Relaxed structures: Pd2AuInSn

In Pd2AuInSn, every In atom was replaced by Cu, Ag or Sb. Each began in the structure of Pd2AuInSn, and the atoms and the lattice relaxed within its symmetry.

Pd2AuInSn (P3m1), relaxed in BLYP (VASP):
{"group": "P3m1", "cell": {"a": 4.599, "c": 5.888}, "sites": [["Au", "1c", "2/3", "1/3", 0.0295], ["In", "1a", 0, 0, 0.2563], ["Pd", "1a", 0, 0, 0.7688], ["Pd", "1c", "2/3", "1/3", 0.5112], ["Sn", "1b", "1/3", "2/3", 0.6842]]}

Pd2AuCuSn (P3m1), unstable to distortion according to a learned potential, relaxed in PBEsol (our DFT code):
{"group": "P3m1", "cell": {"a": 4.355, "c": 5.325}, "sites": [["Au", "1c", "2/3", "1/3", 0.0242], ["Cu", "1a", 0, 0, 0.2876], ["Pd", "1a", 0, 0, 0.796], ["Pd", "1c", "2/3", "1/3", 0.5078], ["Sn", "1b", "1/3", "2/3", 0.6343]]}

Pd2AuSbSn (P3m1), relaxed in BLYP (VASP):
{"group": "P3m1", "cell": {"a": 4.595, "c": 6.032}, "sites": [["Au", "1c", "2/3", "1/3", 0.018], ["Pd", "1a", 0, 0, 0.7937], ["Pd", "1c", "2/3", "1/3", 0.4954], ["Sb", "1a", 0, 0, 0.2623], ["Sn", "1b", "1/3", "2/3", 0.6805]]}
